Crystal record: GaAl5As3P3 (Pmm2)

GaAl5As3P3 was derived from GaAl5As6 (Pmm2; itself made from AlAs by substitution) by replacing 50% of the As by P in an ordered pattern.

Method
VASP relaxed the cell in PBE, with PBE PAW potentials (Al, P, Ga_d, As), a 450 eV cutoff, Gaussian smearing of 0.02 eV. That geometry also served for the hybrid HSE06@PBE (GPAW). A copy was also relaxed with the machine-learned potential PET-OMat-S.

Computing times, on virtual CPUs of a shared server
Method | k-points | One run
PBE (VASP) | 6×2×4 | not given
r2SCAN+D3(BJ) (GPAW) | 6×2×4 | 2.5 min on 2 CPUs
HSE06@PBE (GPAW) | 3×1×3 | 43 s on 2 CPUs
PET-OMat-S | n/a | under 1 s on 1 CPU
One run is the wall time to compute the 12-atom cell from scratch, at fixed geometry with those k-points, plus any analysis of its bands, orbitals and charges, which differs between methods.

The HSE06@PBE k-mesh misses a band edge, which was reached by a step of 0.65 eV along the PBE bands. The formation energy's elemental references include orthorhombic P.

Structure
Orthorhombic, Pmm2 (No. 25), with a = 3.975 Å, b = 11.923 Å, c = 5.613 Å
Al 1a (0, 0, 0.009), 2h (1/2, 0.1665, 0.491), 2g (0, 0.3334, 0.009)
Ga 1d (1/2, 1/2, 0.491)
As 1c (1/2, 0, 0.750), 2h (1/2, 0.3327, 0.751)
P 2g (0, 0.1666, 0.250), 1b (0, 1/2, 0.249)

Stability
At 0 K, PBE finds no imaginary vibration at the zone centre. Its PBE energy of mixing from GaAl5As6 and GaAl5P6 in the Pmm2 structure is +8 meV/atom.

Properties
Property | PBE | HSE06@PBE | PET-OMat-S
Band gap (eV) | 1.26 | 1.97 | n/a
Formation energy (eV/atom) | −0.520 | n/a | −0.518
Volume per atom (Å³) | 22.17 | n/a | 22.17
Mean static permittivity | 11.5 | n/a | n/a
Bulk modulus (GPa) | 74 | n/a | 73

In PBE the gap is indirect; the valence edge is mainly As p and P p; the conduction edge is mainly Al p and As s.